Crystal record: SrGaAlS4 (P4/nbm)

The starting structure is a calculated one, made by putting other elements into a structure from the Materials Project or the Crystallography Open Database and relaxing it with the learned potential PET-OMat.

Our DFT code relaxed the cell in HSE06, with our DFT code's soft PAW datasets, plane waves to 420 eV, Gaussian smearing of 0.02 eV. That geometry also served for TM (VASP). A copy was also relaxed with r2SCAN (our DFT code) and the machine-learned potential PET-OMat-S.

Computing times, on virtual CPUs of a shared AMD EPYC server
Method | k-points | One run
HSE06 (our DFT code) | 3×3×4 | 56 s on 2 CPUs
HSE06 (VASP) | 2×2×3 | not given
r2SCAN (our DFT code) | 3×3×4 | 32 s on 1 CPU
LAK (VASP) | 3×3×4 | not given
TM (VASP) | 3×3×4 | not given
HSE12s+SOC (our DFT code) | 2×2×2 | 2.1 min on 2 CPUs
PET-OMat-S | n/a | under 1 s on 1 CPU
One run is the wall time to compute the 14-atom cell from scratch, at fixed geometry with those k-points, plus any analysis of its bands, orbitals and charges, which differs between methods. Semilocal runs correct the energies, forces and stresses of HSE06 (VASP) for a coarse k-mesh, and a single run's time leaves them out.

The formation energy's elemental references include the S8 molecule. TM is Tao and Mo's meta-GGA, which comes from an expansion of the density matrix. TM typically makes a semiconductor's gap 1.0 eV too narrow.

The crystal is tetragonal (P4/nbm). Its primitive cell in POSCAR format:
SrGaAlS4
1.0
7.4912 0 0
0 7.4912 0
0 0 5.9569
Al S Ga Sr
2 8 2 2
Direct
0.5 0 0
0 0.5 0
0.8376 0.6624 0.2438
0.6624 0.8376 0.7562
0.3376 0.8376 0.2438
0.1624 0.6624 0.7562
0.1624 0.3376 0.2438
0.3376 0.1624 0.7562
0.6624 0.1624 0.2438
0.8376 0.3376 0.7562
0.5 0 0.5
0 0.5 0.5
0 0 0
0.5 0.5 0

Ga has 4 S at 2.30 Å.

At 0 K, PBEsol in our DFT code finds no imaginary vibration at the zone centre.

Property | Method and value
Band gap (eV) | HSE06 gives 3.72, r2SCAN gives 3.11, TM gives 2.85
Formation energy (eV/atom) | HSE06 gives −1.465, r2SCAN gives −1.544, PET-OMat-S gives −1.313
Volume per atom (Å³) | HSE06 gives 23.88, r2SCAN gives 23.80, PET-OMat-S gives 24.31
Bulk modulus (GPa) | PET-OMat-S gives 34
Harmonic-mean electron mass (m_e) | r2SCAN gives 0.398, TM gives 0.406
Harmonic-mean hole mass (m_e) | r2SCAN gives 0.90, TM gives 0.93

In HSE06 the gap is indirect.